Relaxed structures: Os2O5

In Os2O5, every O atom was replaced by S or Se. Each began in the structure of Os2O5, and the atoms and the lattice relaxed within its symmetry.

Os2O5 (C2/m), relaxed in r2SCAN (our DFT code):
{"group": "C2/m", "cell": {"a": 9.439, "b": 3.882, "c": 6.088, "beta": 126.21}, "sites": [["O", "2a", 0, 0, 0], ["O", "4i", 0.1358, 0, 0.5423], ["O", "4i", 0.1491, 0.5, 0.8781], ["Os", "4i", 0.0921, 0, 0.8047]]}

Os2O5 (C2/m), relaxed in LDA (SIESTA):
{"group": "C2/m", "cell": {"a": 9.256, "b": 3.842, "c": 6.085, "beta": 126.29}, "sites": [["O", "2a", 0, 0, 0], ["O", "4i", 0.1389, 0, 0.5433], ["O", "4i", 0.1485, 0.5, 0.8761], ["Os", "4i", 0.0909, 0, 0.8024]]}

Os2S5 (C2/m), relaxed in PBEsol (our DFT code):
{"group": "C2/m", "cell": {"a": 10.702, "b": 4.512, "c": 7.399, "beta": 129.44}, "sites": [["Os", "4i", 0.0721, 0, 0.3403], ["S", "2a", 0, 0, 0], ["S", "4i", 0.1433, 0.5, 0.4776], ["S", "4i", 0.1694, 0, 0.7363]]}

Os2S5 (C2/m), relaxed in TM (VASP):
{"group": "C2/m", "cell": {"a": 10.675, "b": 4.544, "c": 7.422, "beta": 130.2}, "sites": [["Os", "4i", 0.0703, 0, 0.3407], ["S", "2a", 0, 0, 0], ["S", "4i", 0.1405, 0.5, 0.4738], ["S", "4i", 0.1755, 0, 0.7426]]}

Os2S5 (C2/m), relaxed in HSE06 (our DFT code):
{"group": "C2/m", "cell": {"a": 10.887, "b": 4.526, "c": 7.316, "beta": 128.1}, "sites": [["Os", "4i", 0.0773, 0, 0.3424], ["S", "2a", 0, 0, 0], ["S", "4i", 0.1482, 0.5, 0.4791], ["S", "4i", 0.1585, 0, 0.7305]]}

Os2S5 (C2/m), relaxed in LDA (SIESTA):
{"group": "C2/m", "cell": {"a": 10.491, "b": 4.506, "c": 7.394, "beta": 130.59}, "sites": [["Os", "4i", 0.0679, 0, 0.3386], ["S", "2a", 0, 0, 0], ["S", "4i", 0.1375, 0.5, 0.4767], ["S", "4i", 0.1816, 0, 0.7462]]}

Os2Se5 (C2/m), unstable to distortion according to a learned potential, relaxed in PBEsol (our DFT code):
{"group": "C2/m", "cell": {"a": 11.157, "b": 4.761, "c": 7.857, "beta": 130.04}, "sites": [["Os", "4i", 0.0706, 0, 0.3401], ["Se", "2a", 0, 0, 0], ["Se", "4i", 0.1416, 0.5, 0.4829], ["Se", "4i", 0.1747, 0, 0.737]]}

Os2Se5 (C2/m), unstable to distortion according to a learned potential, relaxed in TM (VASP):
{"group": "C2/m", "cell": {"a": 11.121, "b": 4.784, "c": 7.865, "beta": 130.64}, "sites": [["Os", "4i", 0.0695, 0, 0.3408], ["Se", "2a", 0, 0, 0], ["Se", "4i", 0.139, 0.5, 0.4791], ["Se", "4i", 0.18, 0, 0.7427]]}

Os2Se5 (C2/m), unstable to distortion according to a learned potential, relaxed in HSE06 (our DFT code):
{"group": "C2/m", "cell": {"a": 11.292, "b": 4.768, "c": 7.785, "beta": 128.62}, "sites": [["Os", "4i", 0.0755, 0, 0.3411], ["Se", "2a", 0, 0, 0], ["Se", "4i", 0.1457, 0.5, 0.486], ["Se", "4i", 0.1648, 0, 0.7303]]}

Os2Se5 (C2/m), unstable to distortion according to a learned potential, relaxed in LDA (SIESTA):
{"group": "C2/m", "cell": {"a": 11.058, "b": 4.812, "c": 7.891, "beta": 131.23}, "sites": [["Os", "4i", 0.068, 0, 0.3409], ["Se", "2a", 0, 0, 0], ["Se", "4i", 0.1355, 0.5, 0.4766], ["Se", "4i", 0.1861, 0, 0.749]]}
